Relaxed structures: Sn2SeTe

Biaxial strain was applied to a sheet of Sn2SeTe in its plane. Positive strain is tensile. Only the atoms relaxed in the strained cells.

A sheet of Sn2SeTe, relaxed in HSE06 (VASP):
4
Lattice="4.3451 0 0 0 4.6489 0 0 0 16.0297" pbc="T T F"
Sn 0 0.57 6.517
Se 2.173 3.388 6.629
Sn 2.173 3.131 9.304
Te 0 1.035 9.382

A sheet of Sn2SeTe, relaxed in r2SCAN (VASP):
4
Lattice="4.3351 0 0 0 4.7219 0 0 0 16.0297" pbc="T T F"
Sn 0 0.555 6.494
Se 2.168 3.459 6.65
Sn 2.168 3.162 9.328
Te 0 1.075 9.36

A sheet of Sn2SeTe, relaxed in LAK (VASP) (doubtful: it relaxed to a cell whose proportions differ from the given one's by over 8%):
4
Lattice="4.3042 0 0 0 5.1842 0 0 0 16.0297" pbc="T T F"
Sn 0 0.524 6.399
Se 2.152 3.902 6.731
Te 0 1.288 9.271
Sn 2.152 3.346 9.432

A sheet of Sn2SeTe, -1% biaxial strain in its plane, relaxed in HSE06 (VASP):
4
Lattice="4.3022 0 0 0 4.6006 0 0 0 16.0297" pbc="T T F"
Sn 0 0.583 6.519
Se 2.151 3.331 6.618
Sn 2.151 3.118 9.3
Te 0 1.008 9.396

A sheet of Sn2SeTe, -1% biaxial strain in its plane, relaxed in PBEsol (VASP):
4
Lattice="4.308 0 0 0 4.3837 0 0 0 16.0297" pbc="T T F"
Se 2.154 3.085 6.543
Sn 0 0.687 6.584
Sn 2.154 3.011 9.224
Te 0 0.877 9.481

A sheet of Sn2SeTe, -1% biaxial strain in its plane, relaxed in r2SCAN (VASP):
4
Lattice="4.292 0 0 0 4.6743 0 0 0 16.0297" pbc="T T F"
Sn 0 0.568 6.495
Se 2.146 3.406 6.641
Sn 2.146 3.147 9.325
Te 0 1.047 9.372

A sheet of Sn2SeTe, -1% biaxial strain in its plane, relaxed in LAK (VASP) (doubtful: it relaxed to a cell whose proportions differ from the given one's by over 8%):
4
Lattice="4.2586 0 0 0 5.135 0 0 0 16.0297" pbc="T T F"
Sn 0 0.524 6.392
Se 2.129 3.849 6.727
Te 0 1.267 9.274
Sn 2.129 3.333 9.44

A sheet of Sn2SeTe, +1% biaxial strain in its plane, relaxed in HSE06 (VASP):
4
Lattice="4.3891 0 0 0 4.6936 0 0 0 16.0297" pbc="T T F"
Sn 0 0.558 6.515
Se 2.195 3.438 6.64
Sn 2.195 3.146 9.309
Te 0 1.06 9.37

A sheet of Sn2SeTe, +1% biaxial strain in its plane, relaxed in PBEsol (VASP):
4
Lattice="4.395 0 0 0 4.4722 0 0 0 16.0297" pbc="T T F"
Sn 0 0.625 6.576
Se 2.198 3.197 6.562
Sn 2.198 3.06 9.241
Te 0 0.933 9.454

A sheet of Sn2SeTe, +1% biaxial strain in its plane, relaxed in r2SCAN (VASP):
4
Lattice="4.3787 0 0 0 4.7687 0 0 0 16.0297" pbc="T T F"
Sn 0 0.544 6.493
Se 2.189 3.511 6.66
Te 0 1.103 9.349
Sn 2.189 3.175 9.331

A sheet of Sn2SeTe, +1% biaxial strain in its plane, relaxed in LAK (VASP) (doubtful: it relaxed to a cell whose proportions differ from the given one's by over 8%):
4
Lattice="4.3446 0 0 0 5.2387 0 0 0 16.0297" pbc="T T F"
Sn 0 0.506 6.403
Se 2.172 3.957 6.739
Te 0 1.321 9.262
Sn 2.172 3.37 9.429

A sheet of Sn2SeTe, +2% biaxial strain in its plane, relaxed in HSE06 (VASP):
4
Lattice="4.4325 0 0 0 4.7401 0 0 0 16.0297" pbc="T T F"
Sn 0 0.541 6.512
Se 2.216 3.489 6.651
Sn 2.216 3.162 9.313
Te 0 1.091 9.357

A sheet of Sn2SeTe, +2% biaxial strain in its plane, relaxed in PBEsol (VASP):
4
Lattice="4.4386 0 0 0 4.5165 0 0 0 16.0297" pbc="T T F"
Sn 0 0.603 6.573
Se 2.219 3.25 6.571
Sn 2.219 3.081 9.246
Te 0 0.96 9.442

A sheet of Sn2SeTe, +2% biaxial strain in its plane, relaxed in r2SCAN (VASP):
4
Lattice="4.422 0 0 0 4.8159 0 0 0 16.0297" pbc="T T F"
Sn 0 0.532 6.493
Se 2.211 3.563 6.669
Te 0 1.131 9.337
Sn 2.211 3.19 9.334

A sheet of Sn2SeTe, +2% biaxial strain in its plane, relaxed in LAK (VASP) (doubtful: it relaxed to a cell whose proportions differ from the given one's by over 8%):
4
Lattice="4.3877 0 0 0 5.2906 0 0 0 16.0297" pbc="T T F"
Sn 0 0.492 6.407
Se 2.194 4.01 6.747
Te 0 1.35 9.252
Sn 2.194 3.393 9.427
